Relaxed structures: YScAu2Ge2

In YScAu2Ge2, every Ge atom was replaced by Si, Sn or Pb. Each began in the structure of YScAu2Ge2, and the atoms and the lattice relaxed within its symmetry.

YScAu2Ge2 (P3m1), relaxed in rev-vdW-DF2 (VASP):
{"group": "P3m1", "cell": {"a": 4.402, "c": 7.065}, "sites": [["Au", "1b", "1/3", "2/3", 0.3095], ["Au", "1c", "2/3", "1/3", 0.7774], ["Ge", "1b", "1/3", "2/3", 0.6981], ["Ge", "1c", "2/3", "1/3", 0.2135], ["Sc", "1a", 0, 0, 0.4987], ["Y", "1a", 0, 0, 0.9996]]}

YScAu2Ge2 (P3m1), relaxed in MS-PBEl (VASP):
{"group": "P3m1", "cell": {"a": 4.377, "c": 7.095}, "sites": [["Au", "1b", "1/3", "2/3", 0.309], ["Au", "1c", "2/3", "1/3", 0.775], ["Ge", "1b", "1/3", "2/3", 0.6995], ["Ge", "1c", "2/3", "1/3", 0.2132], ["Sc", "1a", 0, 0, 0.4997], ["Y", "1a", 0, 0, 0.0004]]}

YScAu2Si2 (P3m1), relaxed in PBEsol (GPAW):
{"group": "P3m1", "cell": {"a": 4.285, "c": 6.998}, "sites": [["Au", "1b", "1/3", "2/3", 0.3077], ["Au", "1c", "2/3", "1/3", 0.7662], ["Sc", "1a", 0, 0, 0.5], ["Si", "1b", "1/3", "2/3", 0.6991], ["Si", "1c", "2/3", "1/3", 0.2228], ["Y", "1a", 0, 0, 0.001]]}

YScAu2Si2 (P3m1), relaxed in rev-vdW-DF2 (VASP):
{"group": "P3m1", "cell": {"a": 4.302, "c": 7.064}, "sites": [["Au", "1b", "1/3", "2/3", 0.307], ["Au", "1c", "2/3", "1/3", 0.7634], ["Sc", "1a", 0, 0, 0.5006], ["Si", "1b", "1/3", "2/3", 0.7001], ["Si", "1c", "2/3", "1/3", 0.2236], ["Y", "1a", 0, 0, 0.002]]}

YScAu2Si2 (P3m1), relaxed in MS-PBEl (VASP):
{"group": "P3m1", "cell": {"a": 4.283, "c": 7.177}, "sites": [["Au", "1b", "1/3", "2/3", 0.3054], ["Au", "1c", "2/3", "1/3", 0.758], ["Sc", "1a", 0, 0, 0.5008], ["Si", "1b", "1/3", "2/3", 0.7016], ["Si", "1c", "2/3", "1/3", 0.2281], ["Y", "1a", 0, 0, 0.0029]]}

YScAu2Sn2 (P3m1), relaxed in PBEsol (GPAW):
{"group": "P3m1", "cell": {"a": 4.581, "c": 7.194}, "sites": [["Au", "1b", "1/3", "2/3", 0.3153], ["Au", "1c", "2/3", "1/3", 0.8034], ["Sc", "1a", 0, 0, 0.48], ["Sn", "1b", "1/3", "2/3", 0.701], ["Sn", "1c", "2/3", "1/3", 0.2145], ["Y", "1a", 0, 0, 0.9825]]}

YScAu2Sn2 (P3m1), relaxed in rev-vdW-DF2 (VASP):
{"group": "P3m1", "cell": {"a": 4.617, "c": 7.256}, "sites": [["Au", "1b", "1/3", "2/3", 0.3157], ["Au", "1c", "2/3", "1/3", 0.8042], ["Sc", "1a", 0, 0, 0.4792], ["Sn", "1b", "1/3", "2/3", 0.7009], ["Sn", "1c", "2/3", "1/3", 0.2148], ["Y", "1a", 0, 0, 0.9818]]}

YScAu2Sn2 (P3m1), relaxed in MS-PBEl (VASP):
{"group": "P3m1", "cell": {"a": 4.6, "c": 7.302}, "sites": [["Au", "1b", "1/3", "2/3", 0.3164], ["Au", "1c", "2/3", "1/3", 0.8035], ["Sc", "1a", 0, 0, 0.4802], ["Sn", "1b", "1/3", "2/3", 0.7], ["Sn", "1c", "2/3", "1/3", 0.214], ["Y", "1a", 0, 0, 0.9826]]}

YScAu2Pb2 (P3m1), relaxed in PBEsol (GPAW):
{"group": "P3m1", "cell": {"a": 4.66, "c": 7.363}, "sites": [["Au", "1b", "1/3", "2/3", 0.3179], ["Au", "1c", "2/3", "1/3", 0.811], ["Pb", "1b", "1/3", "2/3", 0.7008], ["Pb", "1c", "2/3", "1/3", 0.2128], ["Sc", "1a", 0, 0, 0.4753], ["Y", "1a", 0, 0, 0.9789]]}

YScAu2Pb2 (P3m1), relaxed in rev-vdW-DF2 (VASP):
{"group": "P3m1", "cell": {"a": 4.702, "c": 7.434}, "sites": [["Au", "1b", "1/3", "2/3", 0.3184], ["Au", "1c", "2/3", "1/3", 0.8125], ["Pb", "1b", "1/3", "2/3", 0.7008], ["Pb", "1c", "2/3", "1/3", 0.2135], ["Sc", "1a", 0, 0, 0.4738], ["Y", "1a", 0, 0, 0.9777]]}

YScAu2Pb2 (P3m1), relaxed in MS-PBEl (VASP):
{"group": "P3m1", "cell": {"a": 4.682, "c": 7.482}, "sites": [["Au", "1b", "1/3", "2/3", 0.3195], ["Au", "1c", "2/3", "1/3", 0.8115], ["Pb", "1b", "1/3", "2/3", 0.6999], ["Pb", "1c", "2/3", "1/3", 0.2122], ["Sc", "1a", 0, 0, 0.4754], ["Y", "1a", 0, 0, 0.9782]]}

YScAu2Si2 (P3m1), held on the lattice of YScAu2Ge2, relaxed in r2SCAN (VASP):
{"group": "P3m1", "cell": {"a": 4.373, "c": 7.158}, "sites": [["Au", "1b", "1/3", "2/3", 0.3099], ["Au", "1c", "2/3", "1/3", 0.7639], ["Sc", "1a", 0, 0, 0.5], ["Si", "1b", "1/3", "2/3", 0.698], ["Si", "1c", "2/3", "1/3", 0.2234], ["Y", "1a", 0, 0, 0.0015]]}

YScAu2Si2 (P3m1), held on the lattice of YScAu2Ge2, relaxed in PBEsol (GPAW):
{"group": "P3m1", "cell": {"a": 4.365, "c": 7.006}, "sites": [["Au", "1b", "1/3", "2/3", 0.3097], ["Au", "1c", "2/3", "1/3", 0.7683], ["Sc", "1a", 0, 0, 0.499], ["Si", "1b", "1/3", "2/3", 0.6984], ["Si", "1c", "2/3", "1/3", 0.2212], ["Y", "1a", 0, 0, 0]]}

YScAu2Si2 (P3m1), held on the lattice of YScAu2Ge2, relaxed in rev-vdW-DF2 (VASP):
{"group": "P3m1", "cell": {"a": 4.402, "c": 7.065}, "sites": [["Au", "1b", "1/3", "2/3", 0.3099], ["Au", "1c", "2/3", "1/3", 0.7665], ["Sc", "1a", 0, 0, 0.4994], ["Si", "1b", "1/3", "2/3", 0.6989], ["Si", "1c", "2/3", "1/3", 0.2213], ["Y", "1a", 0, 0, 0.0007]]}

YScAu2Si2 (P3m1), held on the lattice of YScAu2Ge2, relaxed in MS-PBEl (VASP):
{"group": "P3m1", "cell": {"a": 4.377, "c": 7.096}, "sites": [["Au", "1b", "1/3", "2/3", 0.3094], ["Au", "1c", "2/3", "1/3", 0.7622], ["Sc", "1a", 0, 0, 0.4999], ["Si", "1b", "1/3", "2/3", 0.6992], ["Si", "1c", "2/3", "1/3", 0.2247], ["Y", "1a", 0, 0, 0.0013]]}
